Relaxed structures: Y2GaAlN4

A uniaxial stress strained Y2GaAlN4 along [010]. Positive strain is tensile. Indices refer to the conventional cell of the ordered crystal (C2/m). On the hexagonal axes of the simpler crystal in which Al and Ga aren't told apart, [010] is of the type <11-20>. The atoms and the rest of the lattice relaxed, so that the only stress is the imposed one.

Y2GaAlN4 (C2/m), relaxed in HSE06 (VASP):
{"group": "C2/m", "cell": {"a": 10.402, "b": 3.236, "c": 5.593, "beta": 100.52}, "sites": [["Al", "2d", 0, 0.5, 0.5], ["Ga", "2a", 0, 0, 0], ["N", "4i", 0.1107, 0, 0.3765], ["N", "4i", 0.1117, 0.5, 0.8626], ["Y", "4i", 0.2472, 0.5, 0.249]]}

Y2GaAlN4 (C2/m), -1% uniaxial strain along [010], relaxed in HSE06 (VASP):
{"group": "C2/m", "cell": {"a": 10.387, "b": 3.204, "c": 5.634, "beta": 99.8}, "sites": [["Al", "2d", 0, 0.5, 0.5], ["Ga", "2a", 0, 0, 0], ["N", "4i", 0.1109, 0, 0.3806], ["N", "4i", 0.1114, 0.5, 0.8666], ["Y", "4i", 0.2472, 0.5, 0.2493]]}

Y2GaAlN4 (C2/m), -1% uniaxial strain along [010], relaxed in PBEsol (VASP):
{"group": "C2/m", "cell": {"a": 10.346, "b": 3.202, "c": 5.643, "beta": 99.85}, "sites": [["Al", "2d", 0, 0.5, 0.5], ["Ga", "2a", 0, 0, 0], ["N", "4i", 0.1113, 0, 0.382], ["N", "4i", 0.1114, 0.5, 0.8657], ["Y", "4i", 0.2464, 0.5, 0.2488]]}

Y2GaAlN4 (C2/m), -1% uniaxial strain along [010], relaxed in r2SCAN (VASP):
{"group": "C2/m", "cell": {"a": 10.425, "b": 3.212, "c": 5.657, "beta": 99.8}, "sites": [["Al", "2d", 0, 0.5, 0.5], ["Ga", "2a", 0, 0, 0], ["N", "4i", 0.1106, 0, 0.3817], ["N", "4i", 0.1109, 0.5, 0.8656], ["Y", "4i", 0.2466, 0.5, 0.249]]}

Y2GaAlN4 (C2/m), -0.5% uniaxial strain along [010], relaxed in HSE06 (VASP):
{"group": "C2/m", "cell": {"a": 10.394, "b": 3.22, "c": 5.613, "beta": 100.16}, "sites": [["Al", "2d", 0, 0.5, 0.5], ["Ga", "2a", 0, 0, 0], ["N", "4i", 0.1108, 0, 0.3785], ["N", "4i", 0.1115, 0.5, 0.8646], ["Y", "4i", 0.2472, 0.5, 0.2492]]}

Y2GaAlN4 (C2/m), -0.5% uniaxial strain along [010], relaxed in PBEsol (VASP):
{"group": "C2/m", "cell": {"a": 10.349, "b": 3.219, "c": 5.624, "beta": 100.15}, "sites": [["Al", "2d", 0, 0.5, 0.5], ["Ga", "2a", 0, 0, 0], ["N", "4i", 0.1112, 0, 0.3802], ["N", "4i", 0.1115, 0.5, 0.8639], ["Y", "4i", 0.2464, 0.5, 0.2487]]}

Y2GaAlN4 (C2/m), -0.5% uniaxial strain along [010], relaxed in r2SCAN (VASP):
{"group": "C2/m", "cell": {"a": 10.431, "b": 3.228, "c": 5.636, "beta": 100.14}, "sites": [["Al", "2d", 0, 0.5, 0.5], ["Ga", "2a", 0, 0, 0], ["N", "4i", 0.1105, 0, 0.3797], ["N", "4i", 0.111, 0.5, 0.8637], ["Y", "4i", 0.2466, 0.5, 0.2489]]}

Y2GaAlN4 (C2/m), +0.5% uniaxial strain along [010], relaxed in HSE06 (VASP):
{"group": "C2/m", "cell": {"a": 10.412, "b": 3.252, "c": 5.574, "beta": 100.89}, "sites": [["Al", "2d", 0, 0.5, 0.5], ["Ga", "2a", 0, 0, 0], ["N", "4i", 0.1106, 0, 0.3745], ["N", "4i", 0.1119, 0.5, 0.8607], ["Y", "4i", 0.2472, 0.5, 0.2489]]}

Y2GaAlN4 (C2/m), +0.5% uniaxial strain along [010], relaxed in PBEsol (VASP):
{"group": "C2/m", "cell": {"a": 10.361, "b": 3.251, "c": 5.589, "beta": 100.78}, "sites": [["Al", "2d", 0, 0.5, 0.5], ["Ga", "2a", 0, 0, 0], ["N", "4i", 0.111, 0, 0.3765], ["N", "4i", 0.1119, 0.5, 0.8606], ["Y", "4i", 0.2465, 0.5, 0.2485]]}

Y2GaAlN4 (C2/m), +0.5% uniaxial strain along [010], relaxed in r2SCAN (VASP):
{"group": "C2/m", "cell": {"a": 10.446, "b": 3.261, "c": 5.598, "beta": 100.81}, "sites": [["Al", "2d", 0, 0.5, 0.5], ["Ga", "2a", 0, 0, 0], ["N", "4i", 0.1103, 0, 0.3758], ["N", "4i", 0.1114, 0.5, 0.86], ["Y", "4i", 0.2467, 0.5, 0.2486]]}

Y2GaAlN4 (C2/m), +1% uniaxial strain along [010], relaxed in HSE06 (VASP):
{"group": "C2/m", "cell": {"a": 10.424, "b": 3.268, "c": 5.557, "beta": 101.24}, "sites": [["Al", "2d", 0, 0.5, 0.5], ["Ga", "2a", 0, 0, 0], ["N", "4i", 0.1105, 0, 0.3725], ["N", "4i", 0.1122, 0.5, 0.8589], ["Y", "4i", 0.2473, 0.5, 0.2488]]}

Y2GaAlN4 (C2/m), +1% uniaxial strain along [010], relaxed in PBEsol (VASP):
{"group": "C2/m", "cell": {"a": 10.368, "b": 3.267, "c": 5.573, "beta": 101.08}, "sites": [["Al", "2d", 0, 0.5, 0.5], ["Ga", "2a", 0, 0, 0], ["N", "4i", 0.1109, 0, 0.3747], ["N", "4i", 0.1122, 0.5, 0.8591], ["Y", "4i", 0.2465, 0.5, 0.2484]]}

Y2GaAlN4 (C2/m), +1% uniaxial strain along [010], relaxed in r2SCAN (VASP):
{"group": "C2/m", "cell": {"a": 10.456, "b": 3.277, "c": 5.581, "beta": 101.14}, "sites": [["Al", "2d", 0, 0.5, 0.5], ["Ga", "2a", 0, 0, 0], ["N", "4i", 0.1102, 0, 0.3739], ["N", "4i", 0.1116, 0.5, 0.8583], ["Y", "4i", 0.2467, 0.5, 0.2485]]}

Y2GaAlN4 (C2/m), +1% uniaxial strain along [010], other dimensions held, relaxed in HSE06 (VASP):
{"group": "C2/m", "cell": {"a": 10.403, "b": 3.268, "c": 5.593, "beta": 100.53}, "sites": [["Al", "2d", 0, 0.5, 0.5], ["Ga", "2a", 0, 0, 0], ["N", "4i", 0.1109, 0, 0.375], ["N", "4i", 0.1119, 0.5, 0.8612], ["Y", "4i", 0.2473, 0.5, 0.249]]}

Y2GaAlN4 (C2/m), +1% uniaxial strain along [010], other dimensions held, relaxed in PBEsol (VASP):
{"group": "C2/m", "cell": {"a": 10.355, "b": 3.267, "c": 5.606, "beta": 100.46}, "sites": [["Al", "2d", 0, 0.5, 0.5], ["Ga", "2a", 0, 0, 0], ["N", "4i", 0.1113, 0, 0.377], ["N", "4i", 0.112, 0.5, 0.861], ["Y", "4i", 0.2466, 0.5, 0.2486]]}

Y2GaAlN4 (C2/m), +1% uniaxial strain along [010], other dimensions held, relaxed in r2SCAN (VASP):
{"group": "C2/m", "cell": {"a": 10.438, "b": 3.277, "c": 5.616, "beta": 100.47}, "sites": [["Al", "2d", 0, 0.5, 0.5], ["Ga", "2a", 0, 0, 0], ["N", "4i", 0.1106, 0, 0.3763], ["N", "4i", 0.1114, 0.5, 0.8604], ["Y", "4i", 0.2468, 0.5, 0.2487]]}
